Relaxed structures: Ti6Ni7Al16

In Ti6Ni7Al16, one Ni atom in 7 (site 1 of 2) was replaced by Fe or Co. All runs used one cell of 29 atoms, in which the atoms and the lattice relaxed.

Ti6Ni7Al16 (Fm-3m), relaxed in r2SCAN:
{"group": "Fm-3m", "cell": {"a": 11.734}, "sites": [["Al", "32f", 0.119, 0.119, 0.119], ["Al", "32f", 0.1628, 0.1628, 0.3372], ["Ni", "4a", 0, 0, 0], ["Ni", "24d", 0, 0.25, 0.25], ["Ti", "24e", 0, 0, 0.3172]]}

Ti6Ni7Al16 (Fm-3m), relaxed in PBEsol:
{"group": "Fm-3m", "cell": {"a": 11.714}, "sites": [["Al", "32f", 0.119, 0.119, 0.119], ["Al", "32f", 0.162, 0.162, 0.338], ["Ni", "4a", 0, 0, 0], ["Ni", "24d", 0, 0.25, 0.25], ["Ti", "24e", 0, 0, 0.3181]]}

Ti6Ni7Al16 (Fm-3m), relaxed in r2SCAN+rVV10:
{"group": "Fm-3m", "cell": {"a": 11.712}, "sites": [["Al", "32f", 0.119, 0.119, 0.119], ["Al", "32f", 0.1628, 0.1628, 0.3372], ["Ni", "4a", 0, 0, 0], ["Ni", "24d", 0, 0.25, 0.25], ["Ti", "24e", 0, 0, 0.3169]]}

Ti6Ni7Al16 (Fm-3m), relaxed in HSE06:
{"group": "Fm-3m", "cell": {"a": 11.734}, "sites": [["Al", "32f", 0.1191, 0.1191, 0.1191], ["Al", "32f", 0.1623, 0.1623, 0.3377], ["Ni", "4a", 0, 0, 0], ["Ni", "24d", 0, 0.25, 0.25], ["Ti", "24e", 0, 0, 0.3211]]}

Ti6Ni7Al16 (Fm-3m), relaxed in HISS:
{"group": "Fm-3m", "cell": {"a": 11.686}, "sites": [["Al", "32f", 0.1191, 0.1191, 0.1191], ["Al", "32f", 0.1625, 0.1625, 0.3375], ["Ni", "4a", 0, 0, 0], ["Ni", "24d", 0, 0.25, 0.25], ["Ti", "24e", 0, 0, 0.3215]]}

Fe substituting for Ni (site 1 of 2) in Ti6Ni7Al16 (Fm-3m), 1 in 7, relaxed in r2SCAN:
{"group": "Fm-3m", "cell": {"a": 11.721}, "sites": [["Al", "32f", 0.1177, 0.1177, 0.1177], ["Al", "32f", 0.1624, 0.1624, 0.3376], ["Fe", "4a", 0, 0, 0], ["Ni", "24d", 0, 0.25, 0.25], ["Ti", "24e", 0, 0, 0.3136]]}

Fe substituting for Ni (site 1 of 2) in Ti6Ni7Al16 (Fm-3m), 1 in 7, relaxed in PBEsol:
{"group": "Fm-3m", "cell": {"a": 11.701}, "sites": [["Al", "32f", 0.1178, 0.1178, 0.1178], ["Al", "32f", 0.1615, 0.1615, 0.3385], ["Fe", "4a", 0, 0, 0], ["Ni", "24d", 0, 0.25, 0.25], ["Ti", "24e", 0, 0, 0.3144]]}

Fe substituting for Ni (site 1 of 2) in Ti6Ni7Al16 (Fm-3m), 1 in 7, relaxed in r2SCAN+rVV10:
{"group": "Fm-3m", "cell": {"a": 11.699}, "sites": [["Al", "32f", 0.1177, 0.1177, 0.1177], ["Al", "32f", 0.1624, 0.1624, 0.3376], ["Fe", "4a", 0, 0, 0], ["Ni", "24d", 0, 0.25, 0.25], ["Ti", "24e", 0, 0, 0.3133]]}

Fe substituting for Ni (site 1 of 2) in Ti6Ni7Al16 (Fm-3m), 1 in 7, relaxed in HSE06:
{"group": "Fm-3m", "cell": {"a": 11.708}, "sites": [["Al", "32f", 0.1175, 0.1175, 0.1175], ["Al", "32f", 0.1617, 0.1617, 0.3383], ["Fe", "4a", 0, 0, 0], ["Ni", "24d", 0, 0.25, 0.25], ["Ti", "24e", 0, 0, 0.3168]]}

Fe substituting for Ni (site 1 of 2) in Ti6Ni7Al16 (Fm-3m), 1 in 7, relaxed in HISS:
{"group": "Fm-3m", "cell": {"a": 11.657}, "sites": [["Al", "32f", 0.1174, 0.1174, 0.1174], ["Al", "32f", 0.1618, 0.1618, 0.3382], ["Fe", "4a", 0, 0, 0], ["Ni", "24d", 0, 0.25, 0.25], ["Ti", "24e", 0, 0, 0.317]]}

Co substituting for Ni (site 1 of 2) in Ti6Ni7Al16 (Fm-3m), 1 in 7, relaxed in r2SCAN:
{"group": "Fm-3m", "cell": {"a": 11.72}, "sites": [["Al", "32f", 0.1181, 0.1181, 0.1181], ["Al", "32f", 0.1627, 0.1627, 0.3373], ["Co", "4a", 0, 0, 0], ["Ni", "24d", 0, 0.25, 0.25], ["Ti", "24e", 0, 0, 0.3155]]}

Co substituting for Ni (site 1 of 2) in Ti6Ni7Al16 (Fm-3m), 1 in 7, relaxed in PBEsol:
{"group": "Fm-3m", "cell": {"a": 11.699}, "sites": [["Al", "32f", 0.1181, 0.1181, 0.1181], ["Al", "32f", 0.1619, 0.1619, 0.3381], ["Co", "4a", 0, 0, 0], ["Ni", "24d", 0, 0.25, 0.25], ["Ti", "24e", 0, 0, 0.3162]]}

Co substituting for Ni (site 1 of 2) in Ti6Ni7Al16 (Fm-3m), 1 in 7, relaxed in r2SCAN+rVV10:
{"group": "Fm-3m", "cell": {"a": 11.697}, "sites": [["Al", "32f", 0.1181, 0.1181, 0.1181], ["Al", "32f", 0.1627, 0.1627, 0.3373], ["Co", "4a", 0, 0, 0], ["Ni", "24d", 0, 0.25, 0.25], ["Ti", "24e", 0, 0, 0.3152]]}

Co substituting for Ni (site 1 of 2) in Ti6Ni7Al16 (Fm-3m), 1 in 7, relaxed in HSE06:
{"group": "Fm-3m", "cell": {"a": 11.713}, "sites": [["Al", "32f", 0.1179, 0.1179, 0.1179], ["Al", "32f", 0.1624, 0.1624, 0.3376], ["Co", "4a", 0, 0, 0], ["Ni", "24d", 0, 0.25, 0.25], ["Ti", "24e", 0, 0, 0.3198]]}

Co substituting for Ni (site 1 of 2) in Ti6Ni7Al16 (Fm-3m), 1 in 7, relaxed in HISS:
{"group": "Fm-3m", "cell": {"a": 11.664}, "sites": [["Al", "32f", 0.1179, 0.1179, 0.1179], ["Al", "32f", 0.1625, 0.1625, 0.3375], ["Co", "4a", 0, 0, 0], ["Ni", "24d", 0, 0.25, 0.25], ["Ti", "24e", 0, 0, 0.32]]}
